Relaxed structures: Bi2SSe2

In Bi2SSe2, every Bi atom was replaced by Sc or Y. Each began in the structure of Bi2SSe2, and the atoms and the lattice relaxed within its symmetry.

Bi2SSe2 (R3m), relaxed in r2SCAN+D3(BJ) (VASP):
{"group": "R3m", "cell": {"a": 4.103, "c": 28.806}, "sites": [["Bi", "3a", 0, 0, 0.0016], ["Bi", "3a", 0, 0, 0.1994], ["S", "3a", 0, 0, 0.818], ["Se", "3a", 0, 0, 0.3894], ["Se", "3a", 0, 0, 0.6]]}

Bi2SSe2 (R3m), relaxed in vdW-DF2 (VASP):
{"group": "R3m", "cell": {"a": 4.291, "c": 29.703}, "sites": [["Bi", "3a", 0, 0, 0.0024], ["Bi", "3a", 0, 0, 0.1986], ["S", "3a", 0, 0, 0.8181], ["Se", "3a", 0, 0, 0.3896], ["Se", "3a", 0, 0, 0.5998]]}

Bi2SSe2 (R3m), relaxed in HSE06+D3(BJ) (VASP):
{"group": "R3m", "cell": {"a": 4.05, "c": 27.879}, "sites": [["Bi", "3a", 0, 0, 0.003], ["Bi", "3a", 0, 0, 0.1981], ["S", "3a", 0, 0, 0.8152], ["Se", "3a", 0, 0, 0.3922], ["Se", "3a", 0, 0, 0.5999]]}

Sc2SSe2 (R3m), relaxed in r2SCAN+D3(BJ) (VASP):
{"group": "R3m", "cell": {"a": 3.815, "c": 27.529}, "sites": [["S", "3a", 0, 0, 0.8266], ["Sc", "3a", 0, 0, 0.2018], ["Sc", "3a", 0, 0, 0.9985], ["Se", "3a", 0, 0, 0.3813], ["Se", "3a", 0, 0, 0.6005]]}

Sc2SSe2 (R3m), relaxed in vdW-DF2 (VASP):
{"group": "R3m", "cell": {"a": 3.926, "c": 28.522}, "sites": [["S", "3a", 0, 0, 0.8284], ["Sc", "3a", 0, 0, 0.2015], ["Sc", "3a", 0, 0, 0.9984], ["Se", "3a", 0, 0, 0.3798], ["Se", "3a", 0, 0, 0.6004]]}

Sc2SSe2 (R3m), relaxed in HSE06+D3(BJ) (VASP):
{"group": "R3m", "cell": {"a": 3.767, "c": 26.862}, "sites": [["S", "3a", 0, 0, 0.8243], ["Sc", "3a", 0, 0, 0.2008], ["Sc", "3a", 0, 0, 0.9994], ["Se", "3a", 0, 0, 0.3836], ["Se", "3a", 0, 0, 0.6004]]}

Sc2SSe2 (R3m), relaxed in LDA (SIESTA):
{"group": "R3m", "cell": {"a": 3.748, "c": 26.846}, "sites": [["S", "3a", 0, 0, 0.8246], ["Sc", "3a", 0, 0, 0.2012], ["Sc", "3a", 0, 0, 0.9989], ["Se", "3a", 0, 0, 0.3834], ["Se", "3a", 0, 0, 0.6004]]}

Y2SSe2 (R3m), relaxed in rev-vdW-DF2 (VASP):
{"group": "R3m", "cell": {"a": 4.08, "c": 28.213}, "sites": [["S", "3a", 0, 0, 0.1747], ["Se", "3a", 0, 0, 0.3996], ["Se", "3a", 0, 0, 0.6171], ["Y", "3a", 0, 0, 0.0002], ["Y", "3a", 0, 0, 0.7999]]}

Y2SSe2 (R3m), relaxed in vdW-DF2 (VASP):
{"group": "R3m", "cell": {"a": 4.2, "c": 29.227}, "sites": [["S", "3a", 0, 0, 0.8273], ["Se", "3a", 0, 0, 0.3811], ["Se", "3a", 0, 0, 0.6004], ["Y", "3a", 0, 0, 0.1998], ["Y", "3a", 0, 0, 0.9999]]}

Y2SSe2 (R3m), relaxed in LDA (GPAW):
{"group": "R3m", "cell": {"a": 4.011, "c": 27.571}, "sites": [["S", "3a", 0, 0, 0.8246], ["Se", "3a", 0, 0, 0.3836], ["Se", "3a", 0, 0, 0.6004], ["Y", "3a", 0, 0, 0.2001], ["Y", "3a", 0, 0, 0.9998]]}

Y2SSe2 (R3m), relaxed in r2SCAN+rVV10 (VASP):
{"group": "R3m", "cell": {"a": 4.096, "c": 28.291}, "sites": [["S", "3a", 0, 0, 0.1739], ["Se", "3a", 0, 0, 0.3996], ["Se", "3a", 0, 0, 0.618], ["Y", "3a", 0, 0, 0.0002], ["Y", "3a", 0, 0, 0.7999]]}

Y2SSe2 (R3m), relaxed in HSE06+D3(BJ) (VASP):
{"group": "R3m", "cell": {"a": 4.042, "c": 27.441}, "sites": [["S", "3a", 0, 0, 0.8237], ["Se", "3a", 0, 0, 0.3846], ["Se", "3a", 0, 0, 0.6004], ["Y", "3a", 0, 0, 0.0008], ["Y", "3a", 0, 0, 0.199]]}

Y2SSe2 (R3m), held on the lattice of Bi2SSe2, relaxed in r2SCAN+D3(BJ) (VASP):
{"group": "R3m", "cell": {"a": 4.103, "c": 28.816}, "sites": [["S", "3a", 0, 0, 0.828], ["Se", "3a", 0, 0, 0.38], ["Se", "3a", 0, 0, 0.6004], ["Y", "3a", 0, 0, 0.2012], ["Y", "3a", 0, 0, 0.9988]]}

Y2SSe2 (R3m), held on the lattice of Bi2SSe2, relaxed in rev-vdW-DF2 (VASP):
{"group": "R3m", "cell": {"a": 4.128, "c": 28.442}, "sites": [["S", "3a", 0, 0, 0.8273], ["Se", "3a", 0, 0, 0.381], ["Se", "3a", 0, 0, 0.6004], ["Y", "3a", 0, 0, 0.2007], ["Y", "3a", 0, 0, 0.9991]]}

Y2SSe2 (R3m), held on the lattice of Bi2SSe2, relaxed in vdW-DF2 (VASP):
{"group": "R3m", "cell": {"a": 4.291, "c": 29.697}, "sites": [["S", "3a", 0, 0, 0.8309], ["Se", "3a", 0, 0, 0.3776], ["Se", "3a", 0, 0, 0.6004], ["Y", "3a", 0, 0, 0.2009], ["Y", "3a", 0, 0, 0.9987]]}

Y2SSe2 (R3m), held on the lattice of Bi2SSe2, relaxed in HSE06+D3(BJ) (VASP):
{"group": "R3m", "cell": {"a": 4.05, "c": 27.88}, "sites": [["S", "3a", 0, 0, 0.175], ["Se", "3a", 0, 0, 0.3996], ["Se", "3a", 0, 0, 0.6167], ["Y", "3a", 0, 0, 0.8003], ["Y", "3a", 0, 0, 0.9998]]}

Y2SSe2 (R3m), held on the lattice of Bi2SSe2, relaxed in LDA (SIESTA):
{"group": "R3m", "cell": {"a": 4.102, "c": 27.396}, "sites": [["S", "3a", 0, 0, 0.826], ["Se", "3a", 0, 0, 0.3824], ["Se", "3a", 0, 0, 0.6004], ["Y", "3a", 0, 0, 0.1999], ["Y", "3a", 0, 0, 0.9998]]}
